Relaxed structures: Y2ScIn2

In Y2ScIn2, every Sc atom was replaced by Ti, Zr or Hf. Each began in the structure of Y2ScIn2, and the atoms and the lattice relaxed within its symmetry.

Y2ScIn2 (Immm), relaxed in PBEsol:
{"group": "Immm", "cell": {"a": 4.58, "b": 6.48, "c": 8.948}, "sites": [["In", "4g", 0, 0.279, 0], ["Sc", "2b", 0, 0.5, 0.5], ["Y", "4i", 0, 0, 0.301]]}

Y2TiIn2 (Immm), spin-polarized, relaxed in PBEsol (doubtful: two programs disagree under PBEsol):
{"group": "Immm", "cell": {"a": 4.302, "b": 6.419, "c": 9.136}, "sites": [["In", "4g", 0, 0.2753, 0], ["Ti", "2b", 0, 0.5, 0.5], ["Y", "4i", 0, 0, 0.2925]]}

Y2ZrIn2 (Immm), relaxed in PBEsol:
{"group": "Immm", "cell": {"a": 4.444, "b": 6.587, "c": 8.968}, "sites": [["In", "4g", 0, 0.2822, 0], ["Y", "4i", 0, 0, 0.2973], ["Zr", "2b", 0, 0.5, 0.5]]}

Y2HfIn2 (Immm), relaxed in PBEsol:
{"group": "Immm", "cell": {"a": 4.443, "b": 6.512, "c": 9.005}, "sites": [["Hf", "2b", 0, 0.5, 0.5], ["In", "4g", 0, 0.2805, 0], ["Y", "4i", 0, 0, 0.298]]}

Y2TiIn2 (Immm), held on the lattice of Y2ScIn2, spin-polarized, relaxed in r2SCAN:
{"group": "Immm", "cell": {"a": 4.606, "b": 6.545, "c": 9.159}, "sites": [["In", "4g", 0, 0.2719, 0], ["Ti", "2b", 0, 0.5, 0.5], ["Y", "4i", 0, 0, 0.2979]]}

Y2TiIn2 (Immm), held on the lattice of Y2ScIn2, spin-polarized, relaxed in PBEsol:
{"group": "Immm", "cell": {"a": 4.58, "b": 6.48, "c": 8.948}, "sites": [["In", "4g", 0, 0.2708, 0], ["Ti", "2b", 0, 0.5, 0.5], ["Y", "4i", 0, 0, 0.2985]]}
